Relaxed structures: Zn2SSe

The crystal structure of Zn2SSe was changed from P3m1 to R3m or P-4m2. The composition was held, and the atoms and the lattice relaxed within each structure's symmetry.

Zn2SSe (P3m1), relaxed in SG4 (VASP):
{"group": "P3m1", "cell": {"a": 3.88, "c": 6.372}, "sites": [["S", "1b", "1/3", "2/3", 0.1122], ["Se", "1a", 0, 0, 0.6164], ["Zn", "1a", 0, 0, 0.0003], ["Zn", "1b", "1/3", "2/3", 0.4762]]}

Zn2SSe (P3m1), relaxed in LDA (SIESTA):
{"group": "P3m1", "cell": {"a": 3.865, "c": 6.35}, "sites": [["S", "1b", "1/3", "2/3", 0.112], ["Se", "1a", 0, 0, 0.6168], ["Zn", "1a", 0, 0, 0.0009], ["Zn", "1b", "1/3", "2/3", 0.4754]]}

Zn2SSe (R3m), relaxed in r2SCAN (VASP):
{"group": "R3m", "cell": {"a": 3.907, "c": 19.158}, "sites": [["S", "3a", 0, 0, 0.1217], ["Se", "3a", 0, 0, 0.6207], ["Zn", "3a", 0, 0, 0.0002], ["Zn", "3a", 0, 0, 0.4925]]}

Zn2SSe (R3m), relaxed in LDA (SIESTA):
{"group": "R3m", "cell": {"a": 3.868, "c": 19.008}, "sites": [["S", "3a", 0, 0, 0.1218], ["Se", "3a", 0, 0, 0.6203], ["Zn", "3a", 0, 0, 0.0007], ["Zn", "3a", 0, 0, 0.4922]]}

Zn2SSe (P-4m2), relaxed in r2SCAN (VASP):
{"group": "P-4m2", "cell": {"a": 3.904, "c": 5.531}, "sites": [["S", "1c", 0.5, 0.5, 0.5], ["Se", "1a", 0, 0, 0], ["Zn", "2g", 0, 0.5, 0.2628]]}

Zn2SSe (P-4m2), relaxed in SG4 (VASP):
{"group": "P-4m2", "cell": {"a": 3.886, "c": 5.496}, "sites": [["S", "1c", 0.5, 0.5, 0.5], ["Se", "1a", 0, 0, 0], ["Zn", "2g", 0, 0.5, 0.2638]]}

Zn2SSe (P-4m2), relaxed in LDA (SIESTA):
{"group": "P-4m2", "cell": {"a": 3.869, "c": 5.48}, "sites": [["S", "1c", 0.5, 0.5, 0.5], ["Se", "1a", 0, 0, 0], ["Zn", "2g", 0, 0.5, 0.2645]]}
